Relaxed structures: In3PAs2

Films of In3PAs2 with (100) faces were cut to different thicknesses. Each has the bulk's composition, and bare surfaces. Indices refer to the conventional cell of the ordered crystal (I-4m2). On the cubic axes of the simpler crystal in which P and As aren't told apart, (100) is of the type {110}. The in-plane lattice was held at the bulk's, and all atoms relaxed.

The (100) surface of In3PAs2 (I-4m2), 4.3 Å film, relaxed in r2SCAN (VASP):
12
Lattice="4.2743 0 0 0 18.0968 0 0 0 15.1309" pbc="T T F"
As 2.137 5.934 5.861
As 2.137 12.609 5.924
In 0 7.184 6.696
P 2.137 0.232 7.112
In 2.137 10.361 7.205
In 0 13.445 7.185
In 0 1.312 7.926
In 2.137 4.397 7.946
P 0 9.281 8.019
In 2.137 16.233 8.435
As 0 3.561 9.207
As 0 14.983 9.27

The (100) surface of In3PAs2 (I-4m2), 4.3 Å film, relaxed in PBEsol (GPAW):
12
Lattice="4.2526 0 0 0 17.9901 0 0 0 15.1309" pbc="T T F"
As 2.126 6.016 5.966
As 2.126 12.412 5.993
P 2.126 0.234 6.803
In 0 7.201 6.904
In 0 13.331 7.201
In 2.126 10.277 7.446
In 0 1.282 7.685
In 2.126 4.336 7.93
In 2.126 16.196 8.227
P 0 9.229 8.327
As 0 3.417 9.138
As 0 15.011 9.165

The (100) surface of In3PAs2 (I-4m2), 6.4 Å film, relaxed in r2SCAN (VASP):
18
Lattice="4.2743 0 0 0 18.0968 0 0 0 17.2617" pbc="T T F"
As 2.137 6.058 6.223
As 2.137 11.972 6.221
P 2.137 18.09 6.33
In 0 13.327 6.846
In 0 1.255 6.861
In 0 7.402 6.874
As 0 3.231 8.631
In 2.137 4.832 8.631
P 0 9.264 8.631
In 2.137 10.755 8.631
As 0 15.282 8.631
In 2.137 16.872 8.631
In 0 1.255 10.401
In 0 7.402 10.388
In 0 13.327 10.415
P 2.137 18.09 10.932
As 2.137 6.058 11.038
As 2.137 11.972 11.041

The (100) surface of In3PAs2 (I-4m2), 6.4 Å film, relaxed in PBEsol (GPAW):
18
Lattice="4.2526 0 0 0 17.9901 0 0 0 17.2617" pbc="T T F"
As 2.126 6.014 6.223
As 2.126 11.89 6.221
P 2.126 17.974 6.327
In 0 1.243 6.885
In 0 7.354 6.898
In 0 13.241 6.872
As 0 3.226 8.631
In 2.126 4.826 8.631
P 0 9.221 8.631
In 2.126 10.706 8.631
As 0 15.203 8.631
In 2.126 16.792 8.631
In 0 1.243 10.377
In 0 7.354 10.363
In 0 13.241 10.39
P 2.126 17.974 10.935
As 2.126 6.014 11.039
As 2.126 11.89 11.04

The (100) surface of In3PAs2 (I-4m2), 8.5 Å film, relaxed in r2SCAN (VASP):
24
Lattice="4.2743 0 0 0 18.0968 0 0 0 19.3926" pbc="T T F"
As 2.137 6.159 6.186
As 2.137 11.932 6.249
P 2.137 18.057 6.257
In 0 1.168 6.904
In 0 7.393 7.046
In 0 13.231 7.001
In 2.137 4.708 8.407
In 2.137 16.75 8.458
As 0 3.155 8.6
In 2.137 10.657 8.579
As 0 15.207 8.703
P 0 9.212 8.797
P 2.137 0.163 10.596
As 2.137 6.159 10.69
In 0 1.608 10.814
As 2.137 12.204 10.792
In 0 7.702 10.935
In 0 13.756 10.986
In 2.137 16.442 12.347
In 2.137 4.183 12.392
In 2.137 10.217 12.488
As 0 2.883 13.144
P 0 9.008 13.136
As 0 15.208 13.206

The (100) surface of In3PAs2 (I-4m2), 8.5 Å film, relaxed in PBEsol (GPAW):
24
Lattice="4.2526 0 0 0 17.9901 0 0 0 19.3926" pbc="T T F"
As 2.126 6.149 6.192
P 2.126 17.941 6.244
As 2.126 11.828 6.27
In 0 1.151 6.923
In 0 13.123 7.039
In 0 7.362 7.09
In 2.126 4.7 8.402
In 2.126 16.649 8.444
As 0 3.152 8.589
In 2.126 10.601 8.614
As 0 15.114 8.709
P 0 9.167 8.839
P 2.126 0.172 10.553
As 2.126 6.119 10.684
In 0 1.606 10.778
As 2.126 12.147 10.804
In 0 7.654 10.949
In 0 13.695 10.991
In 2.126 16.357 12.302
In 2.126 4.128 12.353
In 2.126 10.146 12.469
As 0 2.833 13.123
P 0 8.946 13.148
As 0 15.144 13.201
